Relaxed structures: MgCd2ZnO4

Biaxial strain was applied to MgCd2ZnO4 in the (10-10) plane. Positive strain is tensile. Indices refer to the conventional cell of the ordered crystal (P3m1). The atoms and the rest of the lattice relaxed, so that the only stress is the imposed one.

MgCd2ZnO4 (P3m1), -2.4% biaxial strain in the (10-10) plane, relaxed in PBEsol (Quantum ESPRESSO):
{"group": "Cm", "cell": {"a": 6.063, "b": 3.311, "c": 10.935, "beta": 90.0}, "sites": [["Cd", "2a", 0.1742, 0.5, 0.016], ["Cd", "2a", 0.4953, 0.5, 0.7394], ["Mg", "2a", 0.4966, 0.5, 0.2614], ["O", "2a", 0.1699, 0.5, 0.2165], ["O", "2a", 0.1728, 0.5, 0.6632], ["O", "2a", 0.4935, 0.5, 0.4398], ["O", "2a", 0.497, 0.5, 0.938], ["Zn", "2a", 0.1673, 0.5, 0.4863]]}

MgCd2ZnO4 (P3m1), -1.2% biaxial strain in the (10-10) plane, relaxed in PBEsol (Quantum ESPRESSO):
{"group": "Cm", "cell": {"a": 5.965, "b": 3.352, "c": 11.069, "beta": 90.0}, "sites": [["Cd", "2a", 0.1702, 0.5, 0.0169], ["Cd", "2a", 0.4976, 0.5, 0.7406], ["Mg", "2a", 0.4984, 0.5, 0.262], ["O", "2a", 0.1685, 0.5, 0.2153], ["O", "2a", 0.1697, 0.5, 0.6625], ["O", "2a", 0.4968, 0.5, 0.4388], ["O", "2a", 0.4983, 0.5, 0.937], ["Zn", "2a", 0.1671, 0.5, 0.4875]]}

MgCd2ZnO4 (P3m1), +1.2% biaxial strain in the (10-10) plane, relaxed in PBEsol (Quantum ESPRESSO):
{"group": "Cm", "cell": {"a": 5.786, "b": 3.433, "c": 11.338, "beta": 90.0}, "sites": [["Cd", "2a", 0.3365, 0, 0.982], ["Cd", "2a", 0.4977, 0.5, 0.2574], ["Mg", "2a", 0.4986, 0.5, 0.737], ["O", "2a", 0.3355, 0, 0.7869], ["O", "2a", 0.3368, 0, 0.3385], ["O", "2a", 0.4969, 0.5, 0.5628], ["O", "2a", 0.4977, 0.5, 0.0644], ["Zn", "2a", 0.3336, 0, 0.5103]]}

MgCd2ZnO4 (P3m1), +2.4% biaxial strain in the (10-10) plane, relaxed in PBEsol (Quantum ESPRESSO):
{"group": "Cm", "cell": {"a": 5.696, "b": 3.474, "c": 11.472, "beta": 90.0}, "sites": [["Cd", "2a", 0.3398, 0, 0.0183], ["Cd", "2a", 0.4954, 0.5, 0.7435], ["Mg", "2a", 0.4973, 0.5, 0.2633], ["O", "2a", 0.338, 0, 0.212], ["O", "2a", 0.3405, 0, 0.6613], ["O", "2a", 0.4936, 0.5, 0.4365], ["O", "2a", 0.4952, 0.5, 0.935], ["Zn", "2a", 0.3336, 0, 0.4908]]}

MgCd2ZnO4 (P3m1), +2.4% biaxial strain in the (10-10) plane, other dimensions held, relaxed in PBEsol (Quantum ESPRESSO):
{"group": "Cm", "cell": {"a": 5.876, "b": 3.474, "c": 11.472, "beta": 90.0}, "sites": [["Cd", "2a", 0.3357, 0, 0.9834], ["Cd", "2a", 0.4981, 0.5, 0.258], ["Mg", "2a", 0.4992, 0.5, 0.737], ["O", "2a", 0.3352, 0, 0.7878], ["O", "2a", 0.3362, 0, 0.3374], ["O", "2a", 0.4978, 0.5, 0.0642], ["O", "2a", 0.4978, 0.5, 0.5624], ["Zn", "2a", 0.3334, 0, 0.5092]]}
